Relaxed structures: In2TeS5

In In2TeS5, a fraction x of the In atoms was replaced by Ga. Every composition used one cell of 8 atoms with 2 of these sites, and the atoms and the lattice relaxed.

In2TeS5 (P1), relaxed in WC (SIESTA):
8
Lattice="6.6111 -0.0615 -0.3905 -3.2889 5.9424 0.0568 -0.912 -3.5999 5.7675" pbc="T T T"
In 0.126 -0.06 0.12
Te -2.123 2.32 1.788
S -1.089 4.51 1.776
S -0.171 0.944 2.438
S 4.309 -1.753 4.648
S -2.002 2.646 4.583
In -0.914 0.441 5.18
S 1.501 0.017 5.267

InGaTeS5 (P1), relaxed in WC (SIESTA):
8
Lattice="6.4328 -0.0191 0.0162 -3.1542 5.7663 -0.2195 -0.5661 -3.5915 5.7683" pbc="T T T"
Te -1.932 2.22 1.838
S -0.892 4.387 1.794
S -0.008 0.693 2.204
S -1.686 2.49 4.528
S 4.512 -1.795 4.975
S 1.904 0.092 5.231
In -0.52 0.335 5.181
Ga 5.818 -3.58 5.749
